Relaxed structures: W2SSe3

In W2SSe3, one W atom in 12 (site 4 of 4) was replaced by Cr, Mo or Sb. All runs used one cell of 36 atoms, in which the atoms and the lattice relaxed.

Cr substituting for W (site 4 of 4) in W2SSe3 (P3m1), 1 in 12, relaxed in r2SCAN+rVV10:
{"group": "P31m", "cell": {"a": 5.645, "c": 25.904}, "sites": [["Cr", "1a", 0, 0, 0.3716], ["S", "1a", 0, 0, 0.1858], ["S", "2b", "1/3", "2/3", 0.186], ["S", "3c", 0, "1/3", 0.9394], ["Se", "1a", 0, 0, 0.0619], ["Se", "1a", 0, 0, 0.5602], ["Se", "1a", 0, 0, 0.6898], ["Se", "2b", "1/3", "2/3", 0.0619], ["Se", "2b", "1/3", "2/3", 0.56], ["Se", "2b", "1/3", "2/3", 0.6898], ["Se", "3c", 0, 0.3224, 0.3086], ["Se", "3c", 0, 0.3225, 0.4345], ["Se", "3c", 0, 0.3333, 0.8154], ["W", "1a", 0, 0, 0.8807], ["W", "2b", "1/3", "2/3", 0.3715], ["W", "2b", "1/3", "2/3", 0.8807], ["W", "3c", 0, 0.3335, 0.1272], ["W", "3c", 0, 0.3335, 0.625]]}

Cr substituting for W (site 4 of 4) in W2SSe3 (P3m1), 1 in 12, relaxed in rVV10:
{"group": "P31m", "cell": {"a": 5.732, "c": 25.96}, "sites": [["Cr", "1a", 0, 0, 0.3714], ["S", "1a", 0, 0, 0.1865], ["S", "2b", "1/3", "2/3", 0.1867], ["S", "3c", 0, 0.3334, 0.9405], ["Se", "1a", 0, 0, 0.0609], ["Se", "1a", 0, 0, 0.5591], ["Se", "1a", 0, 0, 0.6909], ["Se", "2b", "1/3", "2/3", 0.061], ["Se", "2b", "1/3", "2/3", 0.5589], ["Se", "2b", "1/3", "2/3", 0.691], ["Se", "3c", 0, 0.3225, 0.3072], ["Se", "3c", 0, 0.3226, 0.4352], ["Se", "3c", 0, 0.3333, 0.8147], ["W", "1a", 0, 0, 0.8812], ["W", "2b", "1/3", "2/3", 0.3712], ["W", "2b", "1/3", "2/3", 0.8812], ["W", "3c", 0, 0.3334, 0.1273], ["W", "3c", 0, 0.3336, 0.625]]}

Mo substituting for W (site 4 of 4) in W2SSe3 (P3m1), 1 in 12, relaxed in r2SCAN+rVV10:
{"group": "P31m", "cell": {"a": 5.658, "c": 25.954}, "sites": [["Mo", "1a", 0, 0, 0.3716], ["S", "1a", 0, 0, 0.185], ["S", "2b", "1/3", "2/3", 0.185], ["S", "3c", 0, "1/3", 0.9392], ["Se", "1a", 0, 0, 0.0614], ["Se", "1a", 0, 0, 0.561], ["Se", "1a", 0, 0, 0.6903], ["Se", "2b", "1/3", "2/3", 0.0614], ["Se", "2b", "1/3", "2/3", 0.561], ["Se", "2b", "1/3", "2/3", 0.6903], ["Se", "3c", 0, "1/3", 0.8156], ["Se", "3c", 0, 0.3335, 0.307], ["Se", "3c", 0, 0.3335, 0.4361], ["W", "1a", 0, 0, 0.8807], ["W", "2b", "1/3", "2/3", 0.3715], ["W", "2b", "1/3", "2/3", 0.8807], ["W", "3c", 0, 0.3333, 0.1265], ["W", "3c", 0, 0.3333, 0.6257]]}

Mo substituting for W (site 4 of 4) in W2SSe3 (P3m1), 1 in 12, relaxed in rVV10:
{"group": "P31m", "cell": {"a": 5.744, "c": 26.003}, "sites": [["Mo", "1a", 0, 0, 0.3713], ["S", "1a", 0, 0, 0.1856], ["S", "2b", "1/3", "2/3", 0.1856], ["S", "3c", 0, "1/3", 0.9402], ["Se", "1a", 0, 0, 0.0604], ["Se", "1a", 0, 0, 0.5601], ["Se", "1a", 0, 0, 0.6916], ["Se", "2b", "1/3", "2/3", 0.0604], ["Se", "2b", "1/3", "2/3", 0.5601], ["Se", "2b", "1/3", "2/3", 0.6916], ["Se", "3c", 0, 0.3333, 0.815], ["Se", "3c", 0, 0.3333, 0.3056], ["Se", "3c", 0, 0.3334, 0.4368], ["W", "1a", 0, 0, 0.8811], ["W", "2b", "1/3", "2/3", 0.3712], ["W", "2b", "1/3", "2/3", 0.8811], ["W", "3c", 0, 0.3333, 0.1265], ["W", "3c", 0, 0.3333, 0.6259]]}

Sb substituting for W (site 4 of 4) in W2SSe3 (P3m1), 1 in 12, relaxed in r2SCAN+rVV10:
{"group": "P31m", "cell": {"a": 5.723, "c": 25.92}, "sites": [["S", "1a", 0, 0, 0.1836], ["S", "2b", "1/3", "2/3", 0.1835], ["S", "3c", 0, 0.3333, 0.9387], ["Sb", "1a", 0, 0, 0.3711], ["Se", "1a", 0, 0, 0.0608], ["Se", "1a", 0, 0, 0.5624], ["Se", "1a", 0, 0, 0.6909], ["Se", "2b", "1/3", "2/3", 0.0608], ["Se", "2b", "1/3", "2/3", 0.5626], ["Se", "2b", "1/3", "2/3", 0.6909], ["Se", "3c", 0, "1/3", 0.816], ["Se", "3c", 0, 0.3617, 0.4387], ["Se", "3c", 0, 0.3628, 0.3044], ["W", "1a", 0, 0, 0.8806], ["W", "2b", "1/3", "2/3", 0.3716], ["W", "2b", "1/3", "2/3", 0.8806], ["W", "3c", 0, 0.3332, 0.1255], ["W", "3c", 0, 0.3333, 0.6267]]}

Sb substituting for W (site 4 of 4) in W2SSe3 (P3m1), 1 in 12, relaxed in rVV10:
{"group": "P31m", "cell": {"a": 5.823, "c": 25.952}, "sites": [["S", "1a", 0, 0, 0.1841], ["S", "2b", "1/3", "2/3", 0.1838], ["S", "3c", 0, "1/3", 0.9397], ["Sb", "1a", 0, 0, 0.3708], ["Se", "1a", 0, 0, 0.0595], ["Se", "1a", 0, 0, 0.5616], ["Se", "1a", 0, 0, 0.6923], ["Se", "2b", "1/3", "2/3", 0.0595], ["Se", "2b", "1/3", "2/3", 0.5619], ["Se", "2b", "1/3", "2/3", 0.6923], ["Se", "3c", 0, 0.3333, 0.8154], ["Se", "3c", 0, 0.3657, 0.4398], ["Se", "3c", 0, 0.3671, 0.3029], ["W", "1a", 0, 0, 0.8811], ["W", "2b", "1/3", "2/3", 0.3715], ["W", "2b", "1/3", "2/3", 0.8811], ["W", "3c", 0, 0.3331, 0.1253], ["W", "3c", 0, 0.3332, 0.6271]]}
